Relaxed structures: ScGa2AlO6

In ScGa2AlO6, every Sc atom was replaced by In, Gd or Lu. Each began in the structure of ScGa2AlO6, and the atoms and the lattice relaxed within its symmetry.

InGa2AlO6 (Cm), relaxed in PBEsol (VASP):
{"group": "Cm", "cell": {"a": 10.935, "b": 3.271, "c": 6.683, "beta": 107.67}, "sites": [["Al", "2a", 0.0745, 0, 0.8285], ["Ga", "2a", 0.1268, 0.5, 0.4557], ["Ga", "2a", 0.3518, 0, 0.6586], ["In", "2a", 0.346, 0.5, 0.1459], ["O", "2a", 0.0325, 0.5, 0.7081], ["O", "2a", 0.1698, 0, 0.6097], ["O", "2a", 0.2113, 0, 0.0475], ["O", "2a", 0.3034, 0.5, 0.4491], ["O", "2a", 0.4028, 0.5, 0.8541], ["O", "2a", 0.4811, 0, 0.2428]]}

GdGa2AlO6 (Cm), spin-polarized, unstable to distortion according to a learned potential, relaxed in PBEsol (VASP):
{"group": "Cm", "cell": {"a": 10.97, "b": 3.359, "c": 6.966, "beta": 107.62}, "sites": [["Al", "2a", 0.0723, 0, 0.8159], ["Ga", "2a", 0.1281, 0.5, 0.4719], ["Ga", "2a", 0.352, 0, 0.6568], ["Gd", "2a", 0.3455, 0.5, 0.1446], ["O", "2a", 0.0319, 0.5, 0.701], ["O", "2a", 0.1713, 0, 0.6153], ["O", "2a", 0.2053, 0, 0.0294], ["O", "2a", 0.3008, 0.5, 0.457], ["O", "2a", 0.4063, 0.5, 0.846], ["O", "2a", 0.4865, 0, 0.2622]]}

LuGa2AlO6 (Cm), relaxed in PBEsol (VASP):
{"group": "Cm", "cell": {"a": 10.933, "b": 3.293, "c": 6.763, "beta": 107.76}, "sites": [["Al", "2a", 0.0739, 0, 0.8247], ["Ga", "2a", 0.1271, 0.5, 0.4605], ["Ga", "2a", 0.3519, 0, 0.6577], ["Lu", "2a", 0.3459, 0.5, 0.1452], ["O", "2a", 0.032, 0.5, 0.705], ["O", "2a", 0.1706, 0, 0.6114], ["O", "2a", 0.2115, 0, 0.0389], ["O", "2a", 0.3021, 0.5, 0.4492], ["O", "2a", 0.4047, 0.5, 0.8543], ["O", "2a", 0.4803, 0, 0.2529]]}

LuGa2AlO6 (Cm), held on the lattice of ScGa2AlO6, relaxed in PBEsol (VASP):
{"group": "Cm", "cell": {"a": 10.945, "b": 3.003, "c": 6.476, "beta": 105.7}, "sites": [["Al", "2a", 0.1282, 0, 0.824], ["Ga", "2a", 0.1534, 0.5, 0.3541], ["Ga", "2a", 0.3508, 0, 0.6781], ["Lu", "2a", 0.3659, 0.5, 0.1711], ["O", "2a", 0.029, 0.5, 0.7898], ["O", "2a", 0.1506, 0, 0.5414], ["O", "2a", 0.2031, 0, 0.1268], ["O", "2a", 0.2871, 0.5, 0.8388], ["O", "2a", 0.3399, 0.5, 0.4818], ["O", "2a", 0.4921, 0, 0.1941]]}
